Relaxed structures from a DFT study of La on Ga's site in Ga2O3 (C2/m)

They can include metastable forms and reference structures, such as a clean host or a free molecule. Learned potentials proposed many of the starting structures, and made any amorphous part.

A periodic cell (Ga31LaO48, charge +1, net moment 1 μB), relaxed in HSE06:
80
Lattice="7.5168 1.5199 -5.6385 -6.1282 7.5993 -0.0024 4.7396 7.5993 5.6432" pbc="T T T"
O 3.435 6.05 -5.315
Ga 5.295 2.969 -4.627
Ga 5.314 5.913 -4.638
O 7.197 3.068 -4.289
O 1.052 7.569 -4.278
Ga 2.067 6.074 -4.092
Ga 8.207 4.568 -3.977
Ga 1.968 9.119 -4.01
O 4.961 4.443 -3.459
O 4.959 1.48 -3.449
O 4.634 7.088 -3.124
O 2.637 6.15 -2.291
O 2.605 9.119 -2.269
O 2.553 3.055 -2.216
O 8.708 7.577 -2.183
O 2.521 12.164 -2.209
Ga 5.467 4.506 -1.699
Ga -0.71 6.064 -1.673
Ga -0.724 9.115 -1.672
O 6.342 9.09 -1.615
Ga 5.449 10.739 -1.55
Ga 5.445 7.482 -1.464
O 0.346 4.586 -1.4
O 0.293 7.591 -1.408
O 0.324 10.595 -1.398
O 6.464 6.007 -1.318
O 6.452 12.227 -1.301
Ga 2.198 1.529 -1.05
Ga 8.338 9.113 -1.08
Ga 2.229 10.65 -1.076
Ga 2.24 4.525 -1.022
Ga 8.359 6.059 -1.034
Ga 2.187 7.667 -1.028
O 4.127 4.588 -0.394
O -2.052 5.912 -0.398
O 10.227 9.11 -0.366
O -2.057 9.243 -0.387
O 4.1 13.67 -0.366
O 4.073 7.622 -0.291
O 4.107 10.656 -0.315
O 2.091 6.06 0.271
O -4.279 7.588 0.262
O 8.147 7.618 0.33
O 2.095 9.175 0.307
O 8.138 10.604 0.321
O 2.018 3.073 0.354
O 2.052 12.16 0.356
Ga -2.18 10.745 1.023
Ga 3.897 15.172 1.03
Ga 3.956 6.139 1.056
Ga 3.951 9.154 1.08
Ga 3.91 12.161 1.065
O 0.031 7.604 1.339
O 5.866 9.126 1.313
O -0.303 4.603 1.409
O 5.855 6.124 1.371
La -2.214 7.542 1.406
O -0.264 10.649 1.369
O 5.825 12.151 1.405
Ga 0.702 12.189 1.632
Ga 0.864 6.035 1.664
Ga 6.865 7.624 1.684
Ga 0.832 9.191 1.66
Ga 6.846 10.646 1.661
O 3.569 4.658 2.177
O 3.546 7.64 2.215
O 3.56 10.65 2.225
O 3.548 13.672 2.201
O -2.659 9.501 2.383
O 1.163 9.134 3.449
O 1.156 12.162 3.4
O 1.215 15.211 3.441
Ga -2.098 12.181 3.946
Ga 4.054 7.617 3.981
Ga 4.079 10.663 3.978
O 5.047 9.138 4.216
O -1.101 13.686 4.227
Ga 0.834 10.655 4.558
Ga 0.804 13.669 4.551
O 2.718 10.598 5.256

A periodic cell (Ga31LaO48, charge +2), relaxed in HSE06:
80
Lattice="7.5168 1.5199 -5.6385 -6.1282 7.5993 -0.0024 4.7396 7.5993 5.6432" pbc="T T T"
O 3.567 6.224 -5.256
Ga 5.256 2.941 -4.638
Ga 5.308 5.802 -4.357
O 7.144 3.039 -4.255
O 1.047 7.523 -4.296
Ga 8.227 4.505 -3.996
Ga 2.148 6.075 -4.012
Ga 1.923 9.084 -4.034
O 4.951 1.429 -3.511
O 4.896 4.33 -3.331
O 4.939 7.166 -3.167
O 2.702 9.121 -2.338
O 2.544 2.987 -2.156
O 2.592 6.017 -2.228
O 8.62 7.56 -2.204
O 2.482 12.118 -2.215
Ga -0.477 6.137 -1.837
Ga -0.534 9.014 -1.835
Ga 5.442 4.432 -1.578
Ga 5.399 13.722 -1.608
Ga 5.534 7.467 -1.472
O 0.529 7.594 -1.51
O 6.372 9.125 -1.544
Ga 5.545 10.777 -1.419
O 0.279 4.587 -1.312
O 6.448 5.928 -1.269
O 0.296 10.515 -1.316
O 6.503 12.308 -1.213
Ga 2.015 1.491 -1.101
Ga 2.246 4.545 -1.05
Ga 8.329 6.025 -1.057
Ga 2.359 7.587 -1.119
Ga 8.316 9.119 -1.111
Ga 2.253 10.611 -1.073
O -1.969 6.852 -0.789
O -1.973 8.318 -0.78
O 10.173 9.1 -0.396
O 4.048 13.649 -0.368
O 4.097 4.487 -0.303
O 4.128 7.601 -0.31
O 4.115 10.68 -0.292
O -4.323 7.617 0.24
O 2.096 6.025 0.321
O 8.107 7.603 0.301
O 2.11 9.153 0.287
O 8.132 10.631 0.34
O 2.132 2.908 0.396
O 2.041 12.129 0.361
Ga 3.874 15.147 0.953
Ga 3.912 6.184 1.085
Ga 3.925 9.191 1.084
Ga 3.911 12.156 1.06
O -0.29 4.521 1.343
O -0.055 7.605 1.324
O 5.827 9.175 1.282
Ga -2.213 10.913 1.258
O 5.802 6.073 1.361
O -0.296 10.657 1.395
O 5.853 12.167 1.427
La -2.334 7.631 1.544
Ga 0.786 6.029 1.636
Ga 6.767 7.622 1.575
Ga 0.814 9.165 1.628
Ga 6.849 10.648 1.697
Ga 0.725 12.19 1.657
O 3.525 7.686 2.201
O 3.525 10.685 2.241
O 3.547 13.675 2.157
O 3.488 4.766 2.294
O -2.583 9.609 2.528
O 6.991 7.641 3.353
O 1.154 9.173 3.438
O 1.197 12.244 3.45
Ga 3.993 7.646 3.957
Ga 3.968 10.72 4.002
O 4.9 9.194 4.289
O -1.185 13.722 4.283
Ga 0.68 13.753 4.513
Ga 0.867 10.701 4.583
O 2.672 10.662 5.343

A periodic cell (Ga31LaO48, charge +1, net moment 1 μB), relaxed in HSE06:
80
Lattice="7.5168 1.5199 -5.6385 -6.1282 7.5993 -0.0024 4.7396 7.5993 5.6432" pbc="T T T"
O 3.413 6.059 -5.294
Ga 5.274 2.99 -4.618
Ga 5.314 5.976 -4.604
O 7.181 3.052 -4.274
O 1.045 7.55 -4.286
Ga 2.074 6.055 -4.011
Ga 1.954 9.096 -4.016
O 4.943 4.465 -3.455
O 4.958 1.495 -3.441
O 4.856 7.219 -3.242
O 2.589 9.089 -2.274
O 2.664 12.082 -2.276
O 2.525 3.054 -2.229
O 2.476 6.078 -2.231
O 8.711 7.568 -2.167
Ga 5.455 4.525 -1.712
Ga -0.728 6.076 -1.662
Ga -0.717 9.136 -1.669
O 6.353 9.133 -1.606
Ga 5.469 7.481 -1.547
O 0.269 4.564 -1.375
O 6.513 5.993 -1.354
O 0.253 7.608 -1.371
O 0.34 10.624 -1.406
Ga 5.457 10.738 -1.447
O 6.459 12.224 -1.338
Ga 2.179 1.542 -1.078
Ga 2.185 4.576 -1.095
Ga 2.186 7.582 -1.084
Ga 8.346 9.124 -1.076
Ga 2.225 10.578 -1.055
Ga 8.377 6.078 -0.994
O 4.124 4.612 -0.417
O -2.071 5.966 -0.38
O 10.221 9.111 -0.361
O -2.062 9.295 -0.393
O 4.095 13.649 -0.375
O 4.1 7.607 -0.336
O 4.077 10.638 -0.285
O 2.031 3.08 0.322
O 2.09 6.056 0.312
O -4.286 7.615 0.267
O 8.154 7.617 0.344
O 2.086 9.132 0.304
O 8.127 10.6 0.324
O 2.034 12.138 0.328
Ga -2.201 10.819 0.947
Ga 3.95 6.153 1.03
Ga 3.9 15.18 1.048
Ga 3.941 9.128 1.075
Ga 3.898 12.153 1.093
O 5.857 6.105 1.349
O 5.856 9.112 1.306
O -0.268 4.563 1.412
La -2.222 7.647 1.405
O 0.015 7.591 1.387
O -0.309 10.603 1.394
O 5.811 12.136 1.362
Ga 0.688 3.02 1.583
Ga 0.679 12.16 1.632
Ga 0.852 6.016 1.678
Ga 6.854 7.609 1.681
Ga 0.849 9.166 1.674
Ga 6.826 10.637 1.655
O 3.592 4.662 2.168
O 3.552 7.632 2.213
O 3.527 10.633 2.22
O 3.536 13.672 2.203
O -2.886 9.613 2.524
O 1.149 12.167 3.398
O 1.195 15.215 3.44
O 1.188 9.146 3.46
Ga -2.091 12.184 3.943
Ga 4.048 7.614 3.984
Ga 4.023 10.654 3.979
O 5.021 9.145 4.223
O -1.102 13.689 4.226
Ga 0.836 10.673 4.585
Ga 0.8 13.674 4.574
O 2.696 10.616 5.285

A periodic cell (Ga31LaO48, charge +2), relaxed in DD-RSH-CAM:
80
Lattice="7.5168 1.5199 -5.6385 -6.1282 7.5993 -0.0024 4.7396 7.5993 5.6432" pbc="T T T"
O 3.563 6.218 -5.243
Ga 5.263 2.936 -4.641
Ga 5.309 5.791 -4.356
O 7.155 3.036 -4.271
O 1.058 7.526 -4.295
Ga 8.224 4.5 -3.988
Ga 2.143 6.077 -4.007
Ga 1.929 9.086 -4.037
O 5.008 1.426 -3.52
O 4.936 4.323 -3.329
O 4.97 7.169 -3.176
O 2.665 9.122 -2.326
O 2.495 2.988 -2.155
O 2.57 6.017 -2.222
O 8.591 7.556 -2.195
O 2.465 12.114 -2.207
Ga -0.473 6.14 -1.842
Ga -0.521 9.008 -1.837
Ga 5.449 4.426 -1.57
Ga 5.403 13.721 -1.601
Ga 5.525 7.462 -1.475
O 0.527 7.59 -1.489
O 6.356 9.121 -1.531
Ga 5.531 10.773 -1.434
O 0.274 4.593 -1.313
O 6.44 5.927 -1.259
O 0.298 10.512 -1.317
O 6.49 12.299 -1.216
Ga 1.99 1.49 -1.1
Ga 2.352 7.588 -1.115
Ga 8.302 9.119 -1.101
Ga 2.247 10.612 -1.063
Ga 2.243 4.544 -1.045
Ga 8.321 6.024 -1.048
O -1.971 6.866 -0.832
O -1.969 8.305 -0.82
O 10.159 9.101 -0.41
O 4.041 13.657 -0.378
O 4.093 4.471 -0.312
O 4.116 7.593 -0.32
O 4.11 10.686 -0.297
O -4.32 7.617 0.239
O 2.109 6.013 0.335
O 8.114 7.605 0.316
O 2.122 9.164 0.303
O 2.128 2.909 0.406
O 8.141 10.629 0.361
O 2.044 12.136 0.375
Ga 3.883 15.146 0.945
Ga 3.92 6.187 1.084
Ga 3.931 9.198 1.084
Ga 3.917 12.158 1.055
O -0.024 7.605 1.339
O 5.829 9.177 1.28
Ga -2.211 10.912 1.254
O -0.283 4.518 1.352
O 5.808 6.08 1.354
O -0.286 10.657 1.389
O 5.859 12.172 1.416
La -2.311 7.632 1.49
Ga 0.797 6.02 1.643
Ga 6.763 7.628 1.575
Ga 0.823 9.173 1.64
Ga 6.837 10.652 1.694
Ga 0.715 12.194 1.658
O 3.591 13.676 2.145
O 3.562 7.688 2.195
O 3.562 10.692 2.241
O 3.536 4.764 2.293
O -2.557 9.59 2.505
O 6.954 7.647 3.352
O 1.122 9.179 3.452
O 1.147 12.25 3.457
Ga 3.984 7.648 3.956
Ga 3.97 10.725 4.008
O 4.883 9.194 4.294
O -1.2 13.726 4.294
Ga 0.658 13.765 4.511
Ga 0.854 10.704 4.596
O 2.664 10.668 5.338

A periodic cell (Ga31LaO48, charge +1, net moment 1 μB), relaxed in DD-RSH-CAM:
80
Lattice="7.5168 1.5199 -5.6385 -6.1282 7.5993 -0.0024 4.7396 7.5993 5.6432" pbc="T T T"
O 3.413 6.053 -5.284
Ga 5.29 2.983 -4.629
Ga 5.314 5.954 -4.613
O 7.191 3.056 -4.289
O 1.052 7.556 -4.293
Ga 8.192 4.553 -3.998
Ga 2.066 6.06 -4.009
Ga 1.954 9.101 -4.022
O 4.993 1.489 -3.459
O 4.982 4.457 -3.463
O 4.866 7.211 -3.254
O 2.551 9.108 -2.27
O 2.482 3.059 -2.208
O 2.427 6.092 -2.22
O 8.688 7.559 -2.161
O 2.579 12.11 -2.234
Ga 5.467 4.533 -1.717
Ga -0.716 6.07 -1.677
Ga -0.722 9.141 -1.685
Ga 5.445 7.479 -1.554
O 6.35 9.112 -1.598
O 0.265 4.561 -1.369
O 0.312 10.622 -1.389
Ga 5.512 10.709 -1.35
O 6.479 6.007 -1.324
O 0.231 7.612 -1.35
O 6.454 12.222 -1.316
Ga 2.16 1.543 -1.062
Ga 2.169 4.584 -1.08
Ga 2.169 7.603 -1.073
Ga 8.353 9.108 -1.069
Ga 2.204 10.617 -1.068
Ga 8.36 6.04 -1.025
O 4.114 4.623 -0.44
O -2.081 5.936 -0.424
O 10.219 9.114 -0.375
O -2.073 9.312 -0.417
O 4.086 13.648 -0.382
O 4.084 7.619 -0.34
O 4.072 10.646 -0.291
O 2.101 6.055 0.322
O -4.277 7.614 0.273
O 8.162 7.613 0.347
O 2.09 9.155 0.307
O 8.127 10.593 0.338
O 2.034 3.073 0.367
O 2.032 12.14 0.362
Ga -2.182 10.844 0.89
Ga 3.954 6.16 1.026
Ga 3.906 15.171 1.027
Ga 3.938 9.133 1.069
Ga 3.896 12.155 1.084
La -2.156 7.585 1.301
O 5.857 9.123 1.296
O -0.267 4.578 1.395
O 5.853 6.112 1.354
O 0.062 7.594 1.404
O -0.309 10.6 1.388
O 5.817 12.134 1.36
Ga 0.665 12.167 1.634
Ga 0.869 6.009 1.686
Ga 6.851 7.615 1.666
Ga 0.863 9.179 1.681
Ga 6.826 10.64 1.672
O 3.633 4.655 2.152
O 3.579 7.637 2.207
O 3.563 10.634 2.221
O 3.575 13.672 2.194
O -2.675 9.599 2.506
O 1.095 12.159 3.404
O 1.145 15.219 3.436
O 1.149 9.147 3.474
Ga -2.1 12.174 3.938
Ga 4.052 7.611 3.979
Ga 4.027 10.651 3.984
O 5.01 9.141 4.233
O -1.119 13.68 4.231
Ga 0.83 10.671 4.599
Ga 0.779 13.67 4.564
O 2.688 10.612 5.276

A periodic cell (Ga31LaO48), relaxed in DD-RSH-CAM:
80
Lattice="7.5168 1.5199 -5.6385 -6.1282 7.5993 -0.0024 4.7396 7.5993 5.6432" pbc="T T T"
O 3.415 6.044 -5.276
Ga 5.308 2.99 -4.624
Ga 5.326 5.957 -4.601
O 7.211 3.053 -4.291
O 1.065 7.558 -4.287
Ga 8.221 4.549 -3.979
Ga 2.079 6.062 -3.991
Ga 1.98 9.102 -4.022
O 5.008 1.487 -3.463
O 5.007 4.456 -3.442
O 4.86 7.211 -3.252
O 2.531 9.094 -2.26
O 2.482 3.058 -2.227
O 2.442 6.08 -2.203
O 2.487 12.148 -2.196
O 8.683 7.567 -2.147
Ga 5.466 4.528 -1.677
Ga -0.707 6.05 -1.684
Ga -0.714 9.136 -1.687
Ga 5.441 7.5 -1.559
O 6.358 9.118 -1.562
Ga 5.44 10.736 -1.57
O 0.276 4.548 -1.372
O 0.316 10.613 -1.385
O 6.452 6.022 -1.285
O 0.23 7.598 -1.343
O 6.441 12.216 -1.303
Ga 2.167 1.546 -1.063
Ga 2.188 4.563 -1.057
Ga 2.169 7.595 -1.059
Ga 8.327 9.119 -1.061
Ga 2.215 10.624 -1.072
Ga 8.34 6.048 -1.014
O -2.079 9.305 -0.454
O 4.117 4.587 -0.39
O -2.077 5.894 -0.447
O 10.221 9.112 -0.372
O 4.087 13.662 -0.376
O 4.084 7.605 -0.336
O 4.095 10.652 -0.336
O 2.02 3.078 0.347
O 2.105 6.049 0.329
O -4.277 7.598 0.251
O 2.106 9.161 0.307
O 8.146 10.6 0.349
O 8.163 7.612 0.357
O 2.053 12.155 0.377
Ga 3.961 6.13 1.023
Ga 3.954 9.133 1.035
Ga -2.194 10.761 1.007
Ga 3.917 15.172 1.021
Ga 3.919 12.153 1.053
La -2.127 7.596 1.301
O 5.859 9.117 1.308
O -0.253 4.577 1.395
O 5.856 6.11 1.374
O 0.107 7.603 1.417
O -0.254 10.627 1.366
O 5.823 12.147 1.369
Ga 6.817 10.643 1.65
Ga 0.688 12.175 1.641
Ga 0.881 6.009 1.699
Ga 6.849 7.614 1.67
Ga 0.879 9.197 1.687
O 3.616 4.657 2.184
O 3.586 7.634 2.197
O 3.585 10.631 2.206
O 3.592 13.668 2.187
O -2.655 9.508 2.371
O 1.102 12.154 3.415
O 1.154 15.214 3.433
O 1.162 9.154 3.481
Ga 4.045 7.608 3.971
Ga 4.03 10.644 3.98
Ga -2.09 12.175 3.959
O 5.011 9.133 4.228
O -1.118 13.686 4.239
Ga 0.811 10.665 4.61
Ga 0.784 13.667 4.57
O 2.694 10.606 5.282

A periodic cell (Ga31LaO48, charge +1, net moment 1 μB), relaxed in DD-RSH-CAM:
80
Lattice="7.5168 1.5199 -5.6385 -6.1282 7.5993 -0.0024 4.7396 7.5993 5.6432" pbc="T T T"
O 3.447 6.042 -5.325
Ga 5.304 2.976 -4.628
Ga 5.326 5.94 -4.607
O 7.205 3.057 -4.28
O 1.055 7.576 -4.288
Ga 2.04 6.074 -4.188
Ga 8.199 4.555 -3.96
Ga 1.98 9.114 -4.001
O 5.006 1.481 -3.453
O 4.996 4.446 -3.453
O 4.744 7.129 -3.197
O 2.478 6.126 -2.307
O 2.495 3.046 -2.201
O 8.684 7.574 -2.166
O 2.55 9.115 -2.242
O 2.495 12.165 -2.195
Ga 5.471 4.513 -1.692
Ga -0.706 6.064 -1.679
Ga -0.711 9.124 -1.677
O 6.342 9.099 -1.586
Ga 5.435 7.483 -1.542
Ga 5.456 10.738 -1.545
O 0.34 4.584 -1.4
O 0.288 7.59 -1.387
O 0.32 10.605 -1.38
O 6.453 6.011 -1.302
O 6.446 12.232 -1.289
Ga 2.187 1.509 -1.055
Ga 8.328 9.113 -1.064
Ga 2.223 10.659 -1.065
Ga 8.347 6.061 -1.024
Ga 2.162 7.706 -0.962
Ga 2.2 4.463 -0.949
O 4.102 4.587 -0.42
O -2.06 5.908 -0.441
O 10.218 9.116 -0.375
O -2.067 9.27 -0.426
O 4.096 13.67 -0.374
O 4.064 7.607 -0.335
O 4.1 10.658 -0.321
O 2.093 6.057 0.282
O -4.277 7.584 0.266
O 8.16 7.617 0.346
O 2.103 9.183 0.339
O 8.15 10.602 0.348
O 2.023 3.06 0.386
O 2.055 12.16 0.369
Ga 3.965 6.143 1.036
Ga -2.169 10.741 1.025
Ga 3.899 15.177 1.023
Ga 3.968 9.156 1.072
Ga 3.911 12.157 1.058
O 5.87 9.128 1.315
O -0.266 4.59 1.391
O 5.856 6.12 1.357
La -2.174 7.551 1.352
O 0.081 7.606 1.361
O -0.256 10.642 1.359
O 5.828 12.146 1.391
Ga 0.69 12.187 1.626
Ga 0.871 6.023 1.68
Ga 6.851 7.62 1.665
Ga 0.838 9.199 1.688
Ga 6.842 10.646 1.67
O 3.614 4.66 2.163
O 3.596 7.639 2.204
O 3.606 10.65 2.223
O 3.596 13.672 2.191
O -2.619 9.507 2.389
O 1.115 12.158 3.393
O 1.166 15.206 3.427
O 1.142 9.141 3.474
Ga -2.1 12.178 3.938
Ga 4.056 7.612 3.983
Ga 4.072 10.66 3.987
O 5.032 9.136 4.236
O -1.109 13.679 4.238
Ga 0.804 13.668 4.537
Ga 0.834 10.662 4.571
O 2.715 10.617 5.266
